Computed properties of Mn2TiS4 (C2/m)

The starting structure is a calculated one from the Open Quantum Materials Database.

PBEsol: plane-wave DFT, gave the structure
HSE06: hybrid DFT, at the PBEsol geometry
SevenNet-l3i5: machine-learned potential, relaxed for itself
r2SCAN: meta-GGA DFT, relaxed for itself

Computing times, on virtual CPUs of a shared AMD EPYC server
Method | k-points | One run
PBEsol | 11×7×11 | 2.8 min on 1 CPU
r2SCAN | 11×7×11 | 72 s on 2 CPUs
HSE06 | 10×7×10 | 74 s on 16 CPUs
SevenNet-l3i5 | n/a | under 1 s on 1 CPU
PBEsol+DMFT (w2dynamics) | 10×6×10 | not given
One run is the wall time to compute the 7-atom cell from scratch, at fixed geometry with those k-points, plus any analysis of its bands, orbitals and charges, which differs between methods. DMFT's k-points and times are for primitive cells, which can have fewer atoms, and one run covers its bands and all the iterations of its loop.

The formation energy's elemental references include antiferromagnetic fcc Mn and the S8 molecule. HSE06 tends to make a metal's bands too wide and its moments too large, so a GGA is often nearer to measurement. The density of states is a broadened average over interpolated bands, and can be 20% or more from the value at the Fermi level itself. Bulk Mn2TiS4 was computed with parallel spins. At its relaxed geometry under PBEsol, one antiparallel start ends about 50 meV per magnetic atom higher, and no other order was tried. A review of the runs doubts the spin moment per atom and density of states from HSE06, as the run may have ended in a false, metastable or unconverged electronic or spin state. A review of the runs doubts the spin moment per atom from HSE06, as the result may owe much to the strain of another method's geometry.

Formation energy (eV/atom): PBEsol gives −0.945, SevenNet-l3i5 gives −0.871
Spin moment per atom (μB): PBEsol gives 0.80, HSE06 gives 1.15, r2SCAN gives 1.40
Volume per atom (Å³): PBEsol gives 15.16, SevenNet-l3i5 gives 15.57
Bulk modulus (GPa): PBEsol gives 82, SevenNet-l3i5 gives 67
Density of states at E_F (states/eV per atom): PBEsol gives 0.66, HSE06 gives 0.25, r2SCAN gives 0.32
Shear modulus (GPa): PBEsol gives 61, SevenNet-l3i5 gives 47

It has no band gap in PBEsol, and the states at the Fermi level are mainly Mn d and Ti d. It has none in HSE06 either. Dynamical mean-field theory (PBEsol+DMFT in w2dynamics; U = 6 eV and J = 0.76 eV on Mn d; U = 3.7 eV and J = 0.57 eV on Ti d; a static U of 3 eV on S p) describes the paramagnet at 600 K. Such results depend on U and J, and some true Mott insulators stay metals. The paramagnet is a bad metal, in which d electrons of Mn scatter too strongly to form quasiparticles, so it has no mass enhancement. It has unscreened d moments of up to 3.0 μB.

At 0 K, PBEsol finds no imaginary vibration at the zone centre, though SevenNet-l3i5 finds it unstable, with imaginary vibration in a supercell of 14 atoms (down to 32i cm⁻¹).

Monoclinic, C2/m (No. 12), with a = 12.369 Å, b = 3.285 Å, c = 5.872 Å, β = 117.2°
S 4i (0.1224, 0, 0.457), 4i (0.3620, 0, 0.029)
Ti 2a (0, 0, 0)
Mn 4i (0.2562, 0, 0.286)